Relaxed structures: Cs2LiYCl6

In Cs2LiYCl6, every Y atom was replaced by Lu or Bi. Each began in the structure of Cs2LiYCl6, and the atoms and the lattice relaxed within its symmetry.

Cs2LiYCl6 (Fm-3m), relaxed in r2SCAN (VASP):
{"group": "Fm-3m", "cell": {"a": 10.475}, "sites": [["Cl", "24e", 0, 0, 0.2514], ["Cs", "8c", 0.25, 0.25, 0.25], ["Li", "4b", 0, 0, 0.5], ["Y", "4a", 0, 0, 0]]}

Cs2LiYCl6 (Fm-3m), relaxed in LDA (GPAW):
{"group": "Fm-3m", "cell": {"a": 10.137}, "sites": [["Cl", "24e", 0, 0, 0.2542], ["Cs", "8c", 0.25, 0.25, 0.25], ["Li", "4b", 0, 0, 0.5], ["Y", "4a", 0, 0, 0]]}

Cs2LiYCl6 (Fm-3m), relaxed in optB88-vdW (CP2K):
{"group": "Fm-3m", "cell": {"a": 10.456}, "sites": [["Cl", "24e", 0, 0, 0.2517], ["Cs", "8c", 0.25, 0.25, 0.25], ["Li", "4b", 0, 0, 0.5], ["Y", "4a", 0, 0, 0]]}

Cs2LiLuCl6 (Fm-3m), relaxed in r2SCAN (VASP):
{"group": "Fm-3m", "cell": {"a": 10.404}, "sites": [["Cl", "24e", 0, 0, 0.2488], ["Cs", "8c", 0.25, 0.25, 0.25], ["Li", "4b", 0, 0, 0.5], ["Lu", "4a", 0, 0, 0]]}

Cs2LiLuCl6 (Fm-3m), relaxed in PBEsol (VASP):
{"group": "Fm-3m", "cell": {"a": 10.287}, "sites": [["Cl", "24e", 0, 0, 0.2495], ["Cs", "8c", 0.25, 0.25, 0.25], ["Li", "4b", 0, 0, 0.5], ["Lu", "4a", 0, 0, 0]]}

Cs2LiLuCl6 (Fm-3m), relaxed in LDA (GPAW):
{"group": "Fm-3m", "cell": {"a": 10.065}, "sites": [["Cl", "24e", 0, 0, 0.2517], ["Cs", "8c", 0.25, 0.25, 0.25], ["Li", "4b", 0, 0, 0.5], ["Lu", "4a", 0, 0, 0]]}

Cs2LiBiCl6 (Fm-3m), relaxed in r2SCAN (VASP):
{"group": "Fm-3m", "cell": {"a": 10.59}, "sites": [["Bi", "4a", 0, 0, 0], ["Cl", "24e", 0, 0, 0.2557], ["Cs", "8c", 0.25, 0.25, 0.25], ["Li", "4b", 0, 0, 0.5]]}

Cs2LiBiCl6 (Fm-3m), relaxed in optB88-vdW (CP2K):
{"group": "Fm-3m", "cell": {"a": 10.63}, "sites": [["Bi", "4a", 0, 0, 0], ["Cl", "24e", 0, 0, 0.2577], ["Cs", "8c", 0.25, 0.25, 0.25], ["Li", "4b", 0, 0, 0.5]]}

Cs2LiBiCl6 (Fm-3m), held on the lattice of Cs2LiYCl6, relaxed in r2SCAN (VASP):
{"group": "Fm-3m", "cell": {"a": 10.475}, "sites": [["Bi", "4a", 0, 0, 0], ["Cl", "24e", 0, 0, 0.2572], ["Cs", "8c", 0.25, 0.25, 0.25], ["Li", "4b", 0, 0, 0.5]]}

Cs2LiBiCl6 (Fm-3m), held on the lattice of Cs2LiYCl6, relaxed in PBEsol (VASP):
{"group": "Fm-3m", "cell": {"a": 10.356}, "sites": [["Bi", "4a", 0, 0, 0], ["Cl", "24e", 0, 0, 0.2583], ["Cs", "8c", 0.25, 0.25, 0.25], ["Li", "4b", 0, 0, 0.5]]}

Cs2LiBiCl6 (Fm-3m), held on the lattice of Cs2LiYCl6, relaxed in LDA (GPAW):
{"group": "Fm-3m", "cell": {"a": 10.137}, "sites": [["Bi", "4a", 0, 0, 0], ["Cl", "24e", 0, 0, 0.2607], ["Cs", "8c", 0.25, 0.25, 0.25], ["Li", "4b", 0, 0, 0.5]]}
